Relaxed structures: B3Al4NAs6

In B3Al4NAs6, one B atom in 9 (site 1 of 3) was replaced by Si or In. All runs used one cell of 42 atoms, in which the atoms and the lattice relaxed.

B3Al4NAs6 (Cm), relaxed in PBEsol (VASP):
{"group": "Cm", "cell": {"a": 6.225, "b": 3.598, "c": 21.395, "beta": 95.67}, "sites": [["Al", "2a", 0.2148, 0.5, 0.1437], ["Al", "2a", 0.2829, 0, 0.8492], ["Al", "2a", 0.3513, 0.5, 0.5545], ["Al", "2a", 0.4358, 0, 0.3077], ["As", "2a", 0.0311, 0, 0.093], ["As", "2a", 0.0992, 0.5, 0.7985], ["As", "2a", 0.2521, 0.5, 0.2569], ["As", "2a", 0.3221, 0, 0.965], ["As", "2a", 0.39, 0.5, 0.6706], ["As", "2a", 0.4741, 0, 0.4229], ["B", "2a", 0.067, 0.5, 0.7011], ["B", "2a", 0.1528, 0, 0.4593], ["B", "2a", 0.4991, 0.5, 0.9959], ["N", "2a", 0.1775, 0, 0.5316]]}

Si substituting for B (site 1 of 3) in B3Al4NAs6 (Cm), 1 in 9, relaxed in PBEsol (VASP):
42
Lattice="-5.4478 3.1457 0.0011 5.4474 3.1451 -0.0022 -1.8093 -1.0446 -21.3254" pbc="T T T"
As -3.621 2.101 -19.342
As 0.008 2.104 -19.343
As 3.646 2.105 -19.09
Al 0.084 0.048 -18.21
Al -1.809 3.074 -18.211
Al 1.758 3.187 -18.212
As 0.004 0.002 -15.802
As -1.821 3.131 -15.803
As 1.801 3.148 -15.804
Al -1.821 1.039 -14.744
Al 1.817 1.049 -14.745
Al -0.011 4.195 -14.745
As -1.815 1.046 -12.295
As 1.819 1.05 -12.296
As -0.002 4.196 -12.296
B -3.63 2.097 -11.525
B 0.001 2.098 -11.527
B 3.633 2.097 -11.523
N -3.631 2.097 -9.992
N 0 2.098 -9.993
N 3.631 2.096 -9.99
Al 0.002 0.001 -9.517
Al -1.816 3.147 -9.512
Al 1.817 3.145 -9.513
As 0.004 0.003 -7.051
As -1.812 3.148 -7.042
As 1.819 3.147 -7.043
B -1.807 1.048 -6.402
B 1.816 1.048 -6.404
B 0.004 4.202 -6.404
As -1.804 1.048 -4.321
As 1.818 1.049 -4.322
As 0.005 4.205 -4.322
Al -3.615 2.095 -3.285
Al 0.006 2.112 -3.286
Al 3.628 2.095 -3.282
As -3.436 1.984 -0.814
As 3.442 1.987 -0.808
As 0 2.323 -0.816
Si 0.007 0.004 -0.095
B -1.814 3.141 -0.075
B 1.813 3.149 -0.076

In substituting for B (site 1 of 3) in B3Al4NAs6 (Cm), 1 in 9, relaxed in PBEsol (VASP):
42
Lattice="-5.4758 3.1609 -0.0002 5.4763 3.1617 0.0005 -1.8267 -1.0547 -21.395" pbc="T T T"
As -3.651 2.107 -19.443
As 0 2.107 -19.443
As 3.65 2.108 -18.889
Al 0.11 0.064 -18.254
Al -1.826 3.032 -18.254
Al 1.714 3.225 -18.254
As 0.031 0.018 -15.825
As -1.825 3.125 -15.825
As 1.794 3.179 -15.825
Al -1.826 1.029 -14.782
Al 1.845 1.065 -14.782
Al -0.021 4.227 -14.782
As -1.826 1.041 -12.327
As 1.833 1.058 -12.326
As -0.011 4.22 -12.326
B -3.65 2.105 -11.558
B -0.001 2.109 -11.558
B 3.647 2.106 -11.543
N -3.65 2.105 -10.027
N -0.001 2.109 -10.027
N 3.648 2.106 -10.011
Al -0.003 -0.002 -9.549
Al -1.826 3.163 -9.534
Al 1.827 3.16 -9.534
As 0 0 -7.094
As -1.825 3.16 -7.064
As 1.825 3.162 -7.064
B -1.811 1.045 -6.431
B 1.81 1.045 -6.431
B 0 4.232 -6.431
As -1.801 1.04 -4.357
As 1.802 1.04 -4.357
As 0.001 4.243 -4.357
Al -3.611 2.085 -3.318
Al 3.612 2.085 -3.317
Al 0 2.153 -3.317
As -3.353 1.935 -0.873
As 3.352 1.935 -0.872
As 0 2.452 -0.873
B -1.826 3.161 -0.139
B 1.825 3.161 -0.139
In -0.001 0 -0.043
